Relaxed structures: AlNbO4

Films of AlNbO4 with (010) faces were cut to different thicknesses. Each has the bulk's composition, and bare surfaces. Indices refer to the conventional cell of the ordered crystal (Pbcn). The in-plane lattice was held at the bulk's, and all atoms relaxed.

AlNbO4 (Pbcn), relaxed in r2SCAN+rVV10:
{"group": "Pbcn", "cell": {"a": 4.469, "b": 11.279, "c": 4.751}, "sites": [["Al", "4c", 0, 0.4338, 0.25], ["Nb", "4c", 0, 0.1669, 0.25], ["O", "8d", 0.2272, 0.313, 0.0811], ["O", "8d", 0.2325, 0.443, 0.577]]}

The (010) surface of AlNbO4 (Pbcn), 5.6 Å film, relaxed in r2SCAN:
12
Lattice="4.7636 0 0 0 4.4762 0 0 0 17.2329" pbc="T T F"
O 4.629 1.054 6.418
O 2.516 3.422 6.418
Al 1.191 0 7.072
Nb 3.573 2.238 7.416
O 2.075 1.177 8.028
O 0.307 3.3 8.028
O 4.457 1.177 9.205
O 2.689 3.3 9.205
Nb 1.191 2.238 9.817
Al 3.573 0 10.161
O 2.248 1.054 10.815
O 0.134 3.422 10.815

The (010) surface of AlNbO4 (Pbcn), 5.6 Å film, relaxed in PBEsol:
12
Lattice="4.7621 0 0 0 4.4726 0 0 0 17.2329" pbc="T T F"
O 4.623 1.054 6.421
O 2.52 3.418 6.421
Al 1.191 0 7.078
Nb 3.572 2.236 7.426
O 2.073 1.179 8.042
O 0.308 3.293 8.042
O 4.454 1.179 9.191
O 2.689 3.293 9.191
Nb 1.191 2.236 9.807
Al 3.572 0 10.155
O 2.242 1.054 10.811
O 0.139 3.418 10.811

The (010) surface of AlNbO4 (Pbcn), 5.6 Å film, relaxed in r2SCAN+rVV10:
12
Lattice="4.7507 0 0 0 4.4692 0 0 0 17.2329" pbc="T T F"
O 4.617 1.051 6.416
O 2.509 3.418 6.416
Al 1.188 0 7.071
Nb 3.563 2.235 7.418
O 2.068 1.174 8.032
O 0.308 3.296 8.032
O 4.443 1.174 9.201
O 2.683 3.296 9.201
Nb 1.188 2.235 9.815
Al 3.563 0 10.162
O 2.241 1.051 10.817
O 0.134 3.418 10.817

The (010) surface of AlNbO4 (Pbcn), 11.3 Å film, relaxed in r2SCAN:
24
Lattice="4.7636 0 0 0 4.4762 0 0 0 22.8792" pbc="T T F"
O 0.09 1.273 6.399
O 2.291 3.203 6.399
Al 1.191 0 7.101
Nb 3.573 2.238 7.363
O 2.49 0.79 7.997
O 4.656 3.686 7.997
O 4.724 1.427 9.223
O 2.421 3.049 9.223
Al 3.573 0 9.427
Nb 1.191 2.238 10.44
O 2.54 0.795 10.75
O 4.605 3.681 10.75
O 0.159 1.443 12.129
O 2.223 3.033 12.129
Nb 3.573 0 12.439
Al 1.191 2.238 13.452
O 2.342 0.811 13.656
O 0.039 3.665 13.656
O 0.108 1.448 14.882
O 2.274 3.028 14.882
Nb 1.191 0 15.517
Al 3.573 2.238 15.778
O 2.472 0.965 16.48
O 4.673 3.511 16.48

The (010) surface of AlNbO4 (Pbcn), 11.3 Å film, relaxed in PBEsol:
24
Lattice="4.7621 0 0 0 4.4726 0 0 0 22.8792" pbc="T T F"
O 0.087 1.278 6.406
O 2.294 3.194 6.406
Al 1.191 0 7.107
Nb 3.572 2.236 7.377
O 2.489 0.79 8.01
O 4.654 3.683 8.01
O 4.721 1.433 9.225
O 2.422 3.039 9.225
Al 3.572 0 9.432
Nb 1.191 2.236 10.446
O 2.537 0.797 10.762
O 4.606 3.676 10.762
O 0.156 1.44 12.118
O 2.225 3.033 12.118
Nb 3.572 0 12.433
Al 1.191 2.236 13.447
O 2.34 0.803 13.654
O 0.041 3.669 13.654
O 0.108 1.447 14.869
O 2.273 3.026 14.869
Nb 1.191 0 15.502
Al 3.572 2.236 15.772
O 2.468 0.958 16.473
O 4.675 3.514 16.473

The (010) surface of AlNbO4 (Pbcn), 11.3 Å film, relaxed in r2SCAN+rVV10:
24
Lattice="4.7507 0 0 0 4.4692 0 0 0 22.8792" pbc="T T F"
O 0.091 1.272 6.403
O 2.285 3.197 6.403
Al 1.188 0 7.103
Nb 3.563 2.235 7.372
O 2.48 0.788 8.007
O 4.646 3.681 8.007
O 4.708 1.427 9.224
O 2.418 3.042 9.224
Al 3.563 0 9.43
Nb 1.188 2.235 10.44
O 2.53 0.791 10.753
O 4.596 3.678 10.753
O 0.155 1.444 12.126
O 2.22 3.026 12.126
Nb 3.563 0 12.439
Al 1.188 2.235 13.449
O 2.332 0.807 13.655
O 0.043 3.662 13.655
O 0.104 1.447 14.872
O 2.271 3.022 14.872
Nb 1.188 0 15.508
Al 3.563 2.235 15.776
O 2.466 0.963 16.476
O 4.66 3.506 16.476

The (010) surface of AlNbO4 (Pbcn), 16.9 Å film, relaxed in r2SCAN:
36
Lattice="4.7636 0 0 0 4.4762 0 0 0 28.5254" pbc="T T F"
O 0.091 1.272 6.399
O 2.29 3.204 6.399
Al 1.191 0 7.108
Nb 3.573 2.238 7.36
O 2.494 0.792 7.996
O 4.651 3.684 7.996
O 4.747 1.414 9.226
O 2.399 3.062 9.226
Al 3.573 0 9.412
Nb 1.191 2.238 10.465
O 2.606 0.852 10.744
O 4.539 3.625 10.744
O 0.342 1.275 12.139
O 2.039 3.202 12.139
Nb 3.573 0 12.393
Al 1.191 2.238 13.503
O 2.748 1.191 13.631
O 4.397 3.285 13.631
O 0.366 1.191 14.894
O 2.016 3.285 14.894
Al 3.573 2.238 15.022
Nb 1.191 0 16.133
O 2.724 1.275 16.387
O 4.421 3.202 16.387
O 0.225 0.852 17.781
O 2.157 3.625 17.781
Nb 3.573 2.238 18.06
Al 1.191 0 19.113
O 2.365 1.414 19.3
O 0.017 3.062 19.3
O 0.112 0.792 20.53
O 2.27 3.684 20.53
Nb 1.191 2.238 21.166
Al 3.573 0 21.417
O 2.473 1.272 22.126
O 4.672 3.204 22.126

The (010) surface of AlNbO4 (Pbcn), 16.9 Å film, relaxed in PBEsol:
36
Lattice="4.7621 0 0 0 4.4726 0 0 0 28.5254" pbc="T T F"
O 0.088 1.278 6.409
O 2.293 3.194 6.409
Al 1.191 0 7.114
Nb 3.572 2.236 7.379
O 2.492 0.79 8.01
O 4.651 3.683 8.01
O 4.741 1.425 9.23
O 2.402 3.048 9.23
Al 3.572 0 9.417
Nb 1.191 2.236 10.474
O 2.601 0.85 10.755
O 4.542 3.623 10.755
O 0.34 1.274 12.132
O 2.041 3.199 12.132
Nb 3.572 0 12.386
Al 1.191 2.236 13.503
O 2.75 1.187 13.628
O 4.393 3.285 13.628
O 0.369 1.187 14.897
O 2.012 3.285 14.897
Al 3.572 2.236 15.022
Nb 1.191 0 16.139
O 2.721 1.274 16.394
O 4.422 3.199 16.394
O 0.22 0.85 17.77
O 2.161 3.623 17.77
Nb 3.572 2.236 18.051
Al 1.191 0 19.108
O 2.36 1.425 19.295
O 0.021 3.048 19.295
O 0.111 0.79 20.515
O 2.27 3.683 20.515
Nb 1.191 2.236 21.146
Al 3.572 0 21.411
O 2.469 1.278 22.116
O 4.675 3.194 22.116

The (010) surface of AlNbO4 (Pbcn), 16.9 Å film, relaxed in r2SCAN+rVV10:
36
Lattice="4.7507 0 0 0 4.4692 0 0 0 28.5254" pbc="T T F"
O 0.091 1.271 6.406
O 2.284 3.198 6.406
Al 1.188 0 7.113
Nb 3.563 2.235 7.372
O 2.484 0.79 8.008
O 4.642 3.679 8.008
O 4.731 1.415 9.229
O 2.395 3.055 9.229
Al 3.563 0 9.418
Nb 1.188 2.235 10.469
O 2.599 0.85 10.75
O 4.527 3.62 10.75
O 0.341 1.273 12.14
O 2.034 3.197 12.14
Nb 3.563 0 12.397
Al 1.188 2.235 13.504
O 2.738 1.188 13.635
O 4.388 3.281 13.635
O 0.363 1.188 14.891
O 2.012 3.281 14.891
Al 3.563 2.235 15.021
Nb 1.188 0 16.128
O 2.717 1.273 16.385
O 4.409 3.197 16.385
O 0.223 0.85 17.775
O 2.152 3.62 17.775
Nb 3.563 2.235 18.057
Al 1.188 0 19.107
O 2.355 1.415 19.296
O 0.02 3.055 19.296
O 0.108 0.79 20.517
O 2.267 3.679 20.517
Nb 1.188 2.235 21.154
Al 3.563 0 21.412
O 2.467 1.271 22.119
O 4.659 3.198 22.119
